Magnetic moments of EuNi3Al9 (R32)

The starting structure is that of GdNi3Al9 (R32), with Gd replaced by Eu.

VASP relaxed the atoms and the lattice in PBE+U, with PBE PAW potentials (Al, Ni_pv, Eu), a 520 eV cutoff, Gaussian smearing of 0.1 eV, U = 6 eV on Eu f and 5×5×5 k-points along the computed cell's own vectors. The spins are collinear and spin–orbit coupling is left out, so no moment has an orbital part. An atom's moment is the part within a sphere round it, so the atoms' moments needn't add up to the cell's. In a test, a search of spin orders like the one below ended with antiparallel spins for three in four known antiferromagnets, and with parallel ones for seven in eight ferromagnets.

Computing times, on virtual CPUs of a shared server
Method | k-points | Work | Runs | Total CPU time
PBE+U (VASP) | 5×5×5 | 1 cell of 26 atoms, relaxed | 4 | 22 h
A total includes any relaxation, mostly from another method's geometry, and further runs for band edges, spin states, other properties or references, whose cells and meshes can differ.

The PBE+U formation energy is against the pure elements, each relaxed by the same method, and has no fitted corrections. In a test on known compounds, such values lay typically 0.05 eV per atom from measured enthalpies, and over 0.18 in one case of ten. It doesn't show whether the crystal is stable against other compounds.

The crystal is trigonal, R32 (No. 155, hexagonal axes), with a = 7.316 Å, c = 27.952 Å. These and the sites are of the conventional cell, and the computed one has 26 atoms.

Element | Site | Position | Spin moment in PBE+U (μB)
Al | 6c | 0, 0, 0.0509 | 0.00
Al | 9e | 0, 0.7936, 1/2 | 0.00
Al | 9d | 0, 0.6667, 0 | 0.00
Al | 18f | 0.0065, 0.3398, 0.0964 | 0.00
Al | 6c | 0, 0, 0.3844 | 0.00
Al | 6c | 0, 0, 0.2826 | 0.00
Ni | 18f | 0.3335, 0.3287, 0.0834 | 0.00
Eu | 6c | 0, 0, 0.1667 | 6.68

Net spin moment of the 26-atom cell: PBE+U gives 14.27 μB
Formation energy: PBE+U gives −0.439 eV/atom
Volume: PBE+U gives 16.61 Å³ per atom

In PBE+U the state given has parallel spins, and no gap or one of under 0.1 eV. Its spins started with sizes of 1.5 μB on Ni and 7 μB on Eu. The crystal was first relaxed from a start with the spin of Eu opposed to those of the 3d metals, and two other patterns of signs were then tried at that geometry. The first state is the one given. The nearest other had antiparallel spins that cancel, and lay within 1 meV per atom of Eu of it, above or below. So small a difference leaves the true order open. The relaxation kept the symmetry of the atoms and their starting spins. Any distortions of under 0.02 Å were then averaged out.